Crystal record: Fe2ZrWO8 (Amm2)

Fe2ZrWO8 was derived from Mn2ZrWO8 (Amm2; itself made from CrVO4 by substitution) by replacing Mn by Fe.

Structure relaxed by PBE in a DFT program. Also run on that structure: the hybrid HSE06 and r2SCAN. Relaxed separately: the machine-learned potential PET-OMat-S.

Computing times, on virtual CPUs of a shared Intel Xeon (Granite Rapids) server
Method | k-points | One run
PBE | 5×7×7 | 1.9 min on 4 CPUs
r2SCAN | 5×7×7 | 3.9 min on 2 CPUs
HSE06 | 3×4×4 | 2.1 min on 8 CPUs
PET-OMat-S | n/a | under 1 s on 1 CPU
One run is the wall time to compute the 12-atom cell from scratch, at fixed geometry with those k-points, plus any analysis of its bands, orbitals and charges, which differs between methods.

Spin-orbit coupling is left out of the properties listed below, though the crystal holds W. Bulk Fe2ZrWO8 was computed with parallel spins. At its relaxed geometry under PBE, the lower of two antiparallel starts ends about 95 meV per magnetic atom lower, so the moment, gap and stability given are not the ground state's.

The crystal is orthorhombic, Amm2 (No. 38), with a = 6.436 Å, b = 5.965 Å, c = 8.786 Å. Its sites are O 4e (1/2, 0.277, 0.480), 4d (0, 0.253, 0.026), 4c (0.262, 0, 0.216), 4c (0.218, 0, 0.772); Fe 4c (0.269, 0, 0.007); Zr 2b (1/2, 0, 0.349); W 2a (0, 0, 0.649). Zr has 4 O at 1.93 to 2.01 Å; Fe has 6 O at 1.83 to 2.31 Å; W has 4 O at 1.77 to 1.83 Å.

Property | Method and value
Band gap (eV) | PBE gives 0.20, HSE06 gives 2.98, r2SCAN gives 1.18
Formation energy (eV/atom) | PBE gives −1.886
Spin moment per atom (μB) | PBE gives 0.83, HSE06 gives 0.83, r2SCAN gives 0.83
Volume per atom (Å³) | PBE gives 14.06, PET-OMat-S gives 13.96
Bulk modulus (GPa) | PET-OMat-S gives 59

The PBE gap is so narrow that the bands may be crossed or inverted.

At 0 K, PET-OMat-S finds no imaginary vibration in a supercell of 48 atoms.